Relaxed structures: TaTiSi

In TaTiSi, a fraction x of the Ti atoms was replaced by Zr. Every composition used one cell of 12 atoms with 4 of these sites, and the atoms and the lattice relaxed.

TaTiSi (started in I4/mmm), relaxed in r2SCAN-L (VASP):
{"group": "Fmmm", "cell": {"a": 5.117, "b": 5.118, "c": 14.289}, "sites": [["Si", "8i", 0, 0, 0.3664], ["Ta", "8i", 0, 0, 0.1816], ["Ti", "8e", 0.25, 0.25, 0]]}

TaTiSi (I4/mmm), relaxed in r2SCAN+rVV10 (our DFT code):
{"group": "I4/mmm", "cell": {"a": 3.601, "c": 14.296}, "sites": [["Si", "4e", 0, 0, 0.3664], ["Ta", "4e", 0, 0, 0.1821], ["Ti", "4c", 0, 0.5, 0]]}

TaTiSi (started in I4/mmm), relaxed in vdW-DF2 (SIESTA):
{"group": "Fmmm", "cell": {"a": 5.217, "b": 5.218, "c": 14.534}, "sites": [["Si", "8i", 0, 0, 0.1346], ["Ta", "8i", 0, 0, 0.3191], ["Ti", "8e", 0.25, 0.25, 0]]}

Ta4ZrTi3Si4 (C2/m), relaxed in PBEsol (our DFT code) (doubtful: it relaxed to a cell whose proportions differ from the given one's by over 8%):
{"group": "C2/m", "cell": {"a": 5.128, "b": 14.393, "c": 5.128, "beta": 91.52}, "sites": [["Si", "8j", 0.2431, 0.1355, 0.7559], ["Ta", "8j", 0.2471, 0.3174, 0.7477], ["Ti", "2a", 0, 0, 0], ["Ti", "2b", 0, 0.5, 0], ["Ti", "2c", 0, 0, 0.5], ["Zr", "2d", 0, 0.5, 0.5]]}

Ta4ZrTi3Si4 (C2/m), relaxed in HSE06 (our DFT code):
{"group": "C2/m", "cell": {"a": 5.162, "b": 14.417, "c": 5.161, "beta": 91.52}, "sites": [["Si", "8j", 0.2439, 0.3647, 0.2553], ["Ta", "8j", 0.2481, 0.1823, 0.2484], ["Ti", "2b", 0, 0.5, 0], ["Ti", "2c", 0, 0, 0.5], ["Ti", "2d", 0, 0.5, 0.5], ["Zr", "2a", 0, 0, 0]]}

Ta2ZrTiSi2 (C2/m), relaxed in r2SCAN (our DFT code):
{"group": "C2/m", "cell": {"a": 5.231, "b": 14.541, "c": 3.594, "beta": 133.38}, "sites": [["Si", "4g", 0, 0.3619, 0], ["Ta", "4g", 0, 0.1823, 0], ["Ti", "2d", 0, 0.5, 0.5], ["Zr", "2c", 0, 0, 0.5]]}

Ta2ZrTiSi2 (C2/m), relaxed in PBEsol (our DFT code):
{"group": "C2/m", "cell": {"a": 5.191, "b": 14.48, "c": 3.551, "beta": 133.14}, "sites": [["Si", "4g", 0, 0.3622, 0], ["Ta", "4g", 0, 0.1825, 0], ["Ti", "2d", 0, 0.5, 0.5], ["Zr", "2c", 0, 0, 0.5]]}

Ta2ZrTiSi2 (C2/m), relaxed in r2SCAN-L (VASP):
{"group": "C2/m", "cell": {"a": 5.247, "b": 14.511, "c": 3.6, "beta": 133.31}, "sites": [["Si", "4g", 0, 0.3619, 0], ["Ta", "4g", 0, 0.1819, 0], ["Ti", "2d", 0, 0.5, 0.5], ["Zr", "2c", 0, 0, 0.5]]}

Ta2ZrTiSi2 (C2/m), relaxed in r2SCAN+rVV10 (our DFT code):
{"group": "C2/m", "cell": {"a": 5.218, "b": 14.516, "c": 3.581, "beta": 133.33}, "sites": [["Si", "4g", 0, 0.362, 0], ["Ta", "4g", 0, 0.1824, 0], ["Ti", "2d", 0, 0.5, 0.5], ["Zr", "2c", 0, 0, 0.5]]}

Ta2ZrTiSi2 (C2/m), relaxed in HSE06 (our DFT code):
{"group": "C2/m", "cell": {"a": 5.23, "b": 14.506, "c": 3.593, "beta": 133.37}, "sites": [["Si", "4g", 0, 0.3625, 0], ["Ta", "4g", 0, 0.1823, 0], ["Ti", "2d", 0, 0.5, 0.5], ["Zr", "2c", 0, 0, 0.5]]}

Ta2ZrTiSi2 (C2/m), relaxed in vdW-DF2 (SIESTA):
{"group": "C2/m", "cell": {"a": 5.358, "b": 14.76, "c": 3.683, "beta": 133.42}, "sites": [["Si", "4g", 0, 0.3607, 0], ["Ta", "4g", 0, 0.1811, 0], ["Ti", "2d", 0, 0.5, 0.5], ["Zr", "2c", 0, 0, 0.5]]}

Ta4Zr3TiSi4 (C2/m), relaxed in PBEsol (our DFT code):
{"group": "C2/m", "cell": {"a": 5.256, "b": 14.551, "c": 5.249, "beta": 92.65}, "sites": [["Si", "8j", 0.2401, 0.14, 0.7403], ["Ta", "8j", 0.2435, 0.3178, 0.7582], ["Ti", "2c", 0, 0, 0.5], ["Zr", "2a", 0, 0, 0], ["Zr", "2b", 0, 0.5, 0], ["Zr", "2d", 0, 0.5, 0.5]]}

Ta4Zr3TiSi4 (C2/m), relaxed in HSE06 (our DFT code):
{"group": "C2/m", "cell": {"a": 5.288, "b": 14.605, "c": 5.287, "beta": 91.65}, "sites": [["Si", "8j", 0.2425, 0.3603, 0.2432], ["Ta", "8j", 0.2465, 0.1825, 0.2543], ["Ti", "2b", 0, 0.5, 0], ["Zr", "2a", 0, 0, 0], ["Zr", "2c", 0, 0, 0.5], ["Zr", "2d", 0, 0.5, 0.5]]}

TaZrSi (I4/mmm), relaxed in r2SCAN (our DFT code):
{"group": "I4/mmm", "cell": {"a": 3.791, "c": 14.692}, "sites": [["Si", "4e", 0, 0, 0.3575], ["Ta", "4e", 0, 0, 0.1818], ["Zr", "4c", 0, 0.5, 0]]}

TaZrSi (started in I4/mmm), relaxed in PBEsol (our DFT code) (doubtful: it relaxed to a cell whose proportions differ from the given one's by over 8%):
{"group": "Fmmm", "cell": {"a": 5.315, "b": 5.318, "c": 14.616}, "sites": [["Si", "8i", 0, 0, 0.358], ["Ta", "8i", 0, 0, 0.1816], ["Zr", "8e", 0.25, 0.25, 0]]}

TaZrSi (started in I4/mmm), relaxed in r2SCAN+rVV10 (our DFT code):
{"group": "Fmmm", "cell": {"a": 5.346, "b": 5.347, "c": 14.664}, "sites": [["Si", "8i", 0, 0, 0.3576], ["Ta", "8i", 0, 0, 0.1818], ["Zr", "8e", 0.25, 0.25, 0]]}

TaZrSi (started in I4/mmm), relaxed in HSE06 (our DFT code):
{"group": "Fmmm", "cell": {"a": 5.354, "b": 5.356, "c": 14.663}, "sites": [["Si", "8i", 0, 0, 0.3583], ["Ta", "8i", 0, 0, 0.1821], ["Zr", "8e", 0.25, 0.25, 0]]}
